Relaxed structures: Ga5AlN6

Films of Ga5AlN6 with (10-10) faces were cut to different thicknesses. Each has the bulk's composition, and bare surfaces. Indices refer to the conventional cell of the ordered crystal (P31m). On the hexagonal axes of the simpler crystal in which Al and Ga aren't told apart, (10-10) is of the type {11-20}. The in-plane lattice was held at the bulk's, and all atoms relaxed.

The (10-10) surface of Ga5AlN6 (P31m), 4.8 Å film, relaxed in r2SCAN (VASP):
12
Lattice="5.497 0 0 0 5.1615 0 0 0 16.1688" pbc="T T F"
N 1.878 1.907 6.537
N 5.465 4.487 6.463
Ga 1.658 0.083 6.663
Ga 0.184 2.666 6.665
N 4.547 1.912 8.084
Al 2.773 2.524 8.084
N 2.742 4.425 8.084
Ga 4.551 5.113 8.084
Ga 1.658 0.083 9.506
Ga 0.184 2.666 9.504
N 1.878 1.907 9.631
N 5.465 4.487 9.706

The (10-10) surface of Ga5AlN6 (P31m), 9.5 Å film, relaxed in r2SCAN (VASP):
24
Lattice="5.497 0 0 0 5.1615 0 0 0 20.9219" pbc="T T F"
N 5.476 4.494 6.458
N 1.852 1.912 6.555
Ga 1.657 0.093 6.698
Ga 0.172 2.68 6.703
Al 2.765 2.552 8.034
Ga 4.555 5.139 8.016
N 4.535 1.932 8.074
N 2.75 4.443 8.063
N 1.875 1.947 9.623
Ga 0.013 2.561 9.684
N 5.492 4.521 9.655
Ga 1.84 5.146 9.676
Ga 2.761 2.561 11.237
Ga 4.588 5.146 11.246
N 4.623 1.947 11.299
N 2.744 4.521 11.267
N 1.787 1.932 12.848
Al 0.017 2.552 12.888
N 0.001 4.443 12.859
Ga 1.807 5.139 12.906
Ga 4.405 0.093 14.224
Ga 2.92 2.68 14.218
N 4.6 1.912 14.367
N 2.728 4.494 14.464

The (10-10) surface of Ga5AlN6 (P31m), 14.3 Å film, relaxed in r2SCAN (VASP):
36
Lattice="5.497 0 0 0 5.1615 0 0 0 25.675" pbc="T T F"
N 5.473 4.493 6.459
N 1.848 1.91 6.559
Ga 1.654 0.091 6.697
Ga 0.168 2.679 6.708
Al 2.761 2.553 8.037
Ga 4.554 5.14 8.018
N 4.531 1.933 8.078
N 2.749 4.444 8.061
N 1.871 1.953 9.626
Ga 0.01 2.567 9.683
N 5.491 4.526 9.654
Ga 1.837 5.154 9.665
Ga 2.755 2.569 11.249
N 4.61 1.95 11.297
N 2.753 4.525 11.252
Ga 4.593 5.152 11.255
N 1.792 1.953 12.838
Al 0.009 2.572 12.838
N 0.004 4.462 12.838
Ga 1.823 5.157 12.838
N 4.61 1.95 14.378
Ga 2.755 2.569 14.426
N 2.753 4.525 14.423
Ga 4.593 5.152 14.42
N 1.871 1.953 16.049
Ga 0.01 2.567 15.992
N 5.491 4.526 16.021
Ga 1.837 5.154 16.01
N 4.531 1.933 17.597
Al 2.761 2.553 17.638
N 2.749 4.444 17.614
Ga 4.554 5.14 17.657
Ga 1.654 0.091 18.978
Ga 0.168 2.679 18.967
N 1.848 1.91 19.116
N 5.473 4.493 19.216
